Relaxed structures: GeSi5C5Sn

In GeSi5C5Sn, every Ge atom was replaced by Zr, Ta or Pb. Each began in the structure of GeSi5C5Sn, and the atoms and the lattice relaxed within its symmetry.

PbSi5C5Sn (Cm), held on the lattice of GeSi5C5Sn, relaxed in PBEsol (VASP):
{"group": "Cm", "cell": {"a": 12.283, "b": 3.232, "c": 7.954, "beta": 105.67}, "sites": [["C", "2a", 0.0223, 0, 0.6482], ["C", "2a", 0.1909, 0.5, 0.962], ["C", "2a", 0.2318, 0.5, 0.5965], ["C", "2a", 0.3383, 0, 0.3355], ["C", "2a", 0.4014, 0, 0.9558], ["Pb", "2a", 0.0633, 0, 0.2665], ["Si", "2a", 0.0583, 0.5, 0.0339], ["Si", "2a", 0.1154, 0.5, 0.7109], ["Si", "2a", 0.2406, 0, 0.4799], ["Si", "2a", 0.2797, 0, 0.0606], ["Si", "2a", 0.4183, 0.5, 0.4146], ["Sn", "2a", 0.3897, 0.5, 0.7855]]}
